Relaxed structures: TaMo2B2

In TaMo2B2, a fraction x of the B atoms was replaced by C. Every composition used one cell of 10 atoms with 4 of these sites, and the atoms and the lattice relaxed.

TaMo2B2 (P4/mbm), relaxed in TM (VASP):
{"group": "P4/mbm", "cell": {"a": 6.081, "c": 3.169}, "sites": [["B", "4g", 0.1112, 0.3888, 0], ["Mo", "4h", 0.1738, 0.6738, 0.5], ["Ta", "2a", 0, 0, 0]]}

Ta2Mo4B3C (Amm2), relaxed in PBEsol (our DFT code):
{"group": "Amm2", "cell": {"a": 3.145, "b": 8.511, "c": 8.554}, "sites": [["B", "2a", 0, 0, 0.1155], ["B", "4d", 0, 0.1128, 0.5004], ["C", "2a", 0, 0, 0.8852], ["Mo", "2b", 0.5, 0, 0.3288], ["Mo", "2b", 0.5, 0, 0.6749], ["Mo", "4e", 0.5, 0.1672, 0.9974], ["Ta", "4d", 0, 0.248, 0.7501]]}

Ta2Mo4B3C (Amm2), relaxed in TM (VASP):
{"group": "Amm2", "cell": {"a": 3.159, "b": 8.531, "c": 8.588}, "sites": [["B", "2a", 0, 0, 0.1166], ["B", "4d", 0, 0.1133, 0.5003], ["C", "2a", 0, 0, 0.8842], ["Mo", "2b", 0.5, 0, 0.3292], ["Mo", "2b", 0.5, 0, 0.6736], ["Mo", "4e", 0.5, 0.1676, 0.9978], ["Ta", "4d", 0, 0.248, 0.7501]]}

TaMo2BC (Pmc21), relaxed in TM (VASP):
{"group": "Pmc2_1", "cell": {"a": 3.055, "b": 6.13, "c": 6.174}, "sites": [["B", "2a", 0, 0.1092, 0.1418], ["C", "2a", 0, 0.3951, 0.8558], ["Mo", "2b", 0.5, 0.1054, 0.8478], ["Mo", "2b", 0.5, 0.4101, 0.155], ["Ta", "2a", 0, 0.2534, 0.4995]]}

Ta2Mo4BC3 (Amm2), relaxed in PBEsol (our DFT code):
{"group": "Amm2", "cell": {"a": 2.996, "b": 8.806, "c": 8.58}, "sites": [["B", "2a", 0, 0, 0.8553], ["C", "2a", 0, 0, 0.1476], ["C", "4d", 0, 0.152, 0.5008], ["Mo", "2b", 0.5, 0, 0.3389], ["Mo", "2b", 0.5, 0, 0.6405], ["Mo", "4e", 0.5, 0.1493, 0.0056], ["Ta", "4d", 0, 0.2486, 0.2525]]}

Ta2Mo4BC3 (Amm2), relaxed in TM (VASP):
{"group": "Amm2", "cell": {"a": 3.011, "b": 8.858, "c": 8.586}, "sites": [["B", "2a", 0, 0, 0.8552], ["C", "2a", 0, 0, 0.1476], ["C", "4d", 0, 0.1517, 0.5006], ["Mo", "2b", 0.5, 0, 0.3394], ["Mo", "2b", 0.5, 0, 0.6426], ["Mo", "4e", 0.5, 0.1484, 0.0049], ["Ta", "4d", 0, 0.2486, 0.2521]]}

TaMo2C2 (P4/mbm), unstable to distortion according to a learned potential, relaxed in PBEsol (our DFT code):
{"group": "P4/mbm", "cell": {"a": 6.132, "c": 2.969}, "sites": [["C", "4g", 0.155, 0.345, 0], ["Mo", "4h", 0.1489, 0.6489, 0.5], ["Ta", "2a", 0, 0, 0]]}

TaMo2C2 (P4/mbm), unstable to distortion according to a learned potential, relaxed in TM (VASP):
{"group": "P4/mbm", "cell": {"a": 6.158, "c": 2.982}, "sites": [["C", "4g", 0.1549, 0.3451, 0], ["Mo", "4h", 0.1489, 0.6489, 0.5], ["Ta", "2a", 0, 0, 0]]}
